Computed properties of Ta2V3Re6Si (Amm2)

Ta2V3Re6Si was derived from V5Mn6Si (Cmmm) by replacing Mn by Re, then replacing 40% of the V by Ta in an ordered pattern.

Method
We optimised the atoms and lattice with plane-wave r2SCAN in VASP, keeping the symmetry. For comparison we relaxed it with PBEsol (VASP) and the machine-learned potential PET-MAD-S 1.6.

Computing times, on virtual CPUs of a shared Intel Xeon server
Method | k-points | One run
r2SCAN (VASP) | 8×8×5 | 2.7 min on 16 CPUs
PBEsol (VASP) | 8×8×5 | 3.4 min on 6 CPUs
PET-MAD-S 1.6 | n/a | under 1 s on 1 CPU
One run is the wall time to compute the 12-atom cell from scratch, at fixed geometry with those k-points, plus any analysis of its bands, orbitals and charges, which differs between methods.

The density of states is a broadened average over interpolated bands, and can be 20% or more from the value at the Fermi level itself.

Structure
The crystal is orthorhombic (Amm2). Its primitive cell in fractional coordinates:
a, b, c = 6.884, 6.884, 6.162 Å; α, β, γ = 90°, 90°, 143.23°
Si 0.0002 0.9998 0.5
V 0.0001 0.9999 0
V 0.6652 0.3348 0
V 0.336 0.664 0.5
Ta 0.3335 0.6665 0
Ta 0.6644 0.3356 0.5
Re 0.4997 0.5003 0.248
Re 0.4997 0.5003 0.752
Re 0.8355 0.1645 0.2542
Re 0.1651 0.8349 0.755
Re 0.1651 0.8349 0.245
Re 0.8355 0.1645 0.7458

Properties
Property | Method and value
Formation energy (eV/atom) | r2SCAN gives −0.385, PBEsol gives −0.315, PET-MAD-S 1.6 gives −0.365
Volume per atom (Å³) | r2SCAN gives 14.57, PBEsol gives 14.36, PET-MAD-S 1.6 gives 14.56
Bulk modulus (GPa) | PET-MAD-S 1.6 gives 227
Density of states within 0.4 eV of E_F (states/eV per atom) | r2SCAN gives 0.42, PBEsol gives 0.48

It has no band gap in r2SCAN, and the states at the Fermi level are mainly Re d.

Stability
At 0 K, PET-MAD-S 1.6 finds no imaginary vibration at the zone centre. Its r2SCAN energy of mixing from V5Re6Si and Ta5Re6Si in the Cmmm structure is +41 meV/atom.